Relaxed structures: Rb3KZn2Ge2

One point defect at a time was put into Rb3KZn2Ge2: Zn vacancy; Ge vacancy (site 2 of 2); H interstitial. The perfect cell has 32 atoms. Its lattice was held, and the atoms relaxed.

Rb3KZn2Ge2 (Pm), relaxed in r2SCAN:
{"group": "Pm", "cell": {"a": 6.594, "b": 6.307, "c": 6.823, "beta": 108.04}, "sites": [["Ge", "1a", 0.7395, 0, 0.4166], ["Ge", "1b", 0.3018, 0.5, 0.9418], ["K", "1b", 0.7084, 0.5, 0.6883], ["Rb", "1a", 0.3246, 0, 0.6673], ["Rb", "1a", 0.9827, 0, 0.9944], ["Rb", "1b", 0.0472, 0.5, 0.3606], ["Zn", "2c", 0.5159, 0.2492, 0.1824]]}

Rb3KZn2Ge2 (Pm), relaxed in PBEsol:
{"group": "Pm", "cell": {"a": 6.561, "b": 6.229, "c": 6.725, "beta": 107.8}, "sites": [["Ge", "1a", 0.746, 0, 0.4188], ["Ge", "1b", 0.2957, 0.5, 0.939], ["K", "1b", 0.7048, 0.5, 0.6913], ["Rb", "1a", 0.328, 0, 0.6648], ["Rb", "1a", 0.985, 0, 0.9949], ["Rb", "1b", 0.0448, 0.5, 0.3603], ["Zn", "2c", 0.5159, 0.2492, 0.1824]]}

Rb3KZn2Ge2 (Pm), relaxed in r2SCAN+D3(BJ):
{"group": "Pm", "cell": {"a": 6.527, "b": 6.219, "c": 6.771, "beta": 107.84}, "sites": [["Ge", "1a", 0.7419, 0, 0.4192], ["Ge", "1b", 0.2988, 0.5, 0.939], ["K", "1b", 0.7103, 0.5, 0.6905], ["Rb", "1a", 0.3236, 0, 0.6654], ["Rb", "1a", 0.9809, 0, 0.9936], ["Rb", "1b", 0.0491, 0.5, 0.3615], ["Zn", "2c", 0.5157, 0.2492, 0.1823]]}

A neutral Ge vacancy (site 2 of 2) in Rb3KZn2Ge2 (Pm), 32-atom cell, spin-polarized, relaxed in r2SCAN:
31
Lattice="-4.4919 -6.3072 -6.4794 4.4919 -6.3072 6.4794 -8.6962 0 6.5022" pbc="T T T"
Ge -3.98 -6.27 -2.722
Zn -3.04 -7.859 -1.195
Zn -3.012 -4.706 -1.179
Rb -6.444 -6.361 0.034
Rb -13.091 -6.281 0.036
Ge -2.174 -9.461 0.363
Ge -2.08 -3.154 0.399
K -5.383 -9.461 1.965
K 1.111 -9.461 2.016
K 1.288 -3.154 2.001
Rb -9.422 -6.256 2.122
Rb -2.83 -12.581 2.159
Rb -2.83 -6.341 2.159
K -5.137 -3.154 2.19
Ge 0.511 -6.344 3.757
Ge -6.023 -6.308 3.894
Rb -8.386 -9.461 4.095
Rb -1.618 -3.154 4.137
Rb -1.773 -9.461 4.197
Rb -8.194 -3.154 4.288
Zn -5.261 -10.672 5.152
Zn -5.261 -8.25 5.152
Zn 1.48 -7.909 5.3
Zn 1.452 -4.755 5.285
Zn -5.095 -4.699 5.388
Zn -5.095 -1.608 5.388
Rb -8.599 -6.334 6.515
Rb -1.952 -6.253 6.513
Ge -4.136 -3.154 6.943
Rb -4.93 -6.359 8.602
Ge -1.532 -6.306 10.374

A neutral Ge vacancy (site 2 of 2) in Rb3KZn2Ge2 (Pm), 32-atom cell, spin-polarized, relaxed in PBEsol:
31
Lattice="-4.4934 -6.2293 -6.4118 4.4934 -6.2293 6.4118 -8.6292 0 6.3859" pbc="T T T"
Ge -4.009 -6.205 -2.723
Zn -3.021 -7.775 -1.193
Zn -3.006 -4.652 -1.184
Rb -6.414 -6.277 0.008
Rb -13.058 -6.206 -0.012
Ge -2.116 -9.344 0.385
Ge -2.046 -3.115 0.397
K -5.311 -9.344 1.931
K 1.194 -9.344 1.948
K 1.306 -3.115 1.951
Rb -2.834 -12.431 2.134
Rb -2.834 -6.257 2.134
Rb -9.403 -6.21 2.088
K -5.093 -3.115 2.106
Ge 0.485 -6.253 3.689
Ge -6.033 -6.276 3.796
Rb -8.304 -9.344 4.015
Rb -1.71 -9.344 4.12
Rb -1.583 -3.115 4.07
Rb -8.112 -3.115 4.211
Zn -5.217 -10.562 5.157
Zn -5.217 -8.126 5.157
Zn 1.488 -7.807 5.228
Zn 1.472 -4.683 5.219
Zn -5.034 -4.677 5.27
Zn -5.034 -1.552 5.27
Rb -8.564 -6.253 6.4
Rb -1.92 -6.181 6.42
Ge -4.075 -3.115 6.816
Rb -4.909 -6.248 8.5
Ge -1.54 -6.182 10.208

A neutral Ge vacancy (site 2 of 2) in Rb3KZn2Ge2 (Pm), 32-atom cell, spin-polarized, relaxed in r2SCAN+D3(BJ) (doubtful):
31
Lattice="-4.4549 -6.2193 -6.4437 4.4549 -6.2193 6.4437 -8.599 0 6.4486" pbc="T T T"
Rb -7.26 -6.184 -4.274
Ge -3.936 -6.176 -2.75
Zn -3.011 -7.74 -1.198
Zn -2.983 -4.641 -1.18
Rb -6.352 -6.271 0.02
Rb -12.967 -6.184 0.023
Ge -2.173 -9.329 0.376
Ge -2.068 -3.11 0.419
K 1.131 -9.329 1.942
K -5.325 -9.329 1.982
K 1.279 -3.11 1.969
Rb -9.311 -6.16 2.085
Rb -2.805 -6.255 2.169
K -5.105 -3.11 2.16
Ge 0.518 -6.262 3.694
Ge -5.99 -6.211 3.856
Rb -8.315 -9.329 4.065
Rb -1.709 -9.329 4.133
Rb -1.597 -3.11 4.102
Rb -8.136 -3.11 4.253
Zn -5.205 -10.537 5.166
Zn -5.205 -8.121 5.166
Zn 1.444 -4.698 5.246
Zn 1.472 -7.798 5.264
Zn -5.027 -4.629 5.345
Zn -5.027 -1.59 5.345
Rb -8.512 -6.254 6.467
Rb -1.897 -6.168 6.464
Ge -4.053 -3.11 6.908
Rb -4.856 -6.278 8.529
Ge -1.535 -6.227 10.299

A neutral H interstitial in Rb3KZn2Ge2 (Pm), 32-atom cell, spin-polarized, relaxed in r2SCAN:
33
Lattice="-4.4919 -6.3072 -6.4794 4.4919 -6.3072 6.4794 -8.6962 0 6.5022" pbc="T T T"
Rb -7.265 -6.307 -4.333
Ge -3.937 -6.307 -2.751
Zn -2.965 -7.842 -1.184
Zn -2.965 -4.772 -1.184
Rb -13.052 -6.307 -0.002
Rb -6.445 -6.307 -0.013
Ge -2.078 -9.422 0.395
Ge -2.078 -3.193 0.395
K -5.292 -9.537 1.999
K 1.314 -9.474 2.004
K -5.292 -3.077 1.999
K 1.314 -3.141 2.004
Rb -9.441 -6.307 2.068
Rb -2.864 -6.307 2.222
Ge -5.972 -6.307 3.797
Ge 0.566 -6.307 3.793
Rb -1.572 -9.487 4.133
Rb -8.267 -9.41 4.142
H -7.563 -6.307 4.087
Rb -8.267 -3.205 4.142
Rb -1.572 -3.128 4.133
Zn -5.098 -11.025 5.269
Zn 1.512 -7.902 5.318
Zn 1.512 -4.712 5.318
Zn -5.098 -1.589 5.269
Zn -5.133 -8.022 5.362
Zn -5.133 -4.592 5.362
Rb -1.93 -6.307 6.525
Rb -8.573 -6.307 6.642
Ge -4.095 -9.501 6.875
Ge -4.095 -3.113 6.875
Rb -4.862 -6.307 8.639
Ge -1.562 -6.307 10.221

A neutral H interstitial in Rb3KZn2Ge2 (Pm), 32-atom cell, spin-polarized, relaxed in PBEsol:
33
Lattice="-4.4934 -6.2293 -6.4118 4.4934 -6.2293 6.4118 -8.6292 0 6.3859" pbc="T T T"
Rb -7.273 -6.229 -4.279
Ge -3.964 -6.229 -2.742
Zn -2.957 -7.75 -1.179
Zn -2.957 -4.709 -1.179
Rb -13.004 -6.229 -0.045
Rb -6.417 -6.229 -0.035
Rb 0.096 -6.229 0.139
Ge -2.03 -9.309 0.401
Ge -2.03 -3.15 0.401
K -5.228 -9.412 1.939
K -5.228 -3.047 1.939
K 1.345 -9.355 1.966
Rb -9.418 -6.229 2.019
K 1.345 -3.103 1.966
Rb -2.863 -6.229 2.192
Ge -5.948 -6.229 3.694
Ge 0.544 -6.229 3.725
H -7.552 -6.229 4.004
Rb -1.539 -9.361 4.07
Rb -8.185 -9.292 4.069
Rb -8.185 -3.167 4.069
Rb -1.539 -3.097 4.07
Zn -5.05 -10.903 5.186
Zn -5.05 -1.556 5.186
Zn -5.077 -7.9 5.278
Zn 1.522 -7.803 5.255
Zn 1.522 -4.655 5.255
Zn -5.077 -4.559 5.278
Rb -1.905 -6.229 6.427
Ge -4.021 -9.386 6.778
Ge -4.021 -3.072 6.778
Rb -4.833 -6.229 8.524
Ge -1.561 -6.229 10.066

A neutral H interstitial in Rb3KZn2Ge2 (Pm), 32-atom cell, spin-polarized, relaxed in r2SCAN+D3(BJ):
33
Lattice="-4.4549 -6.2193 -6.4437 4.4549 -6.2193 6.4437 -8.599 0 6.4486" pbc="T T T"
Rb -7.197 -6.219 -4.3
Ge -3.905 -6.219 -2.754
Zn -2.931 -7.73 -1.176
Zn -2.931 -4.708 -1.176
Rb -12.911 -6.219 -0.009
Rb -6.367 -6.219 -0.022
Ge -2.038 -9.289 0.411
Ge -2.038 -3.149 0.411
K -5.24 -9.4 1.961
K 1.298 -9.342 1.987
Rb -9.339 -6.219 2.041
K 1.298 -3.097 1.987
K -5.24 -3.039 1.961
Rb -2.828 -6.219 2.226
Ge -5.925 -6.219 3.722
Ge 0.551 -6.219 3.76
Rb -1.56 -9.355 4.099
Rb -8.182 -9.279 4.1
H -7.503 -6.219 4.057
Rb -8.182 -3.159 4.1
Rb -1.56 -3.084 4.099
Zn -5.037 -10.866 5.225
Zn -5.037 -1.572 5.225
Zn -5.066 -7.898 5.307
Zn 1.505 -7.792 5.292
Zn 1.505 -4.646 5.292
Zn -5.066 -4.541 5.307
Rb -1.898 -6.219 6.488
Rb -8.459 -6.219 6.597
Ge -4.041 -9.357 6.838
Ge -4.041 -3.082 6.838
Rb -4.803 -6.219 8.596
Ge -1.545 -6.219 10.141
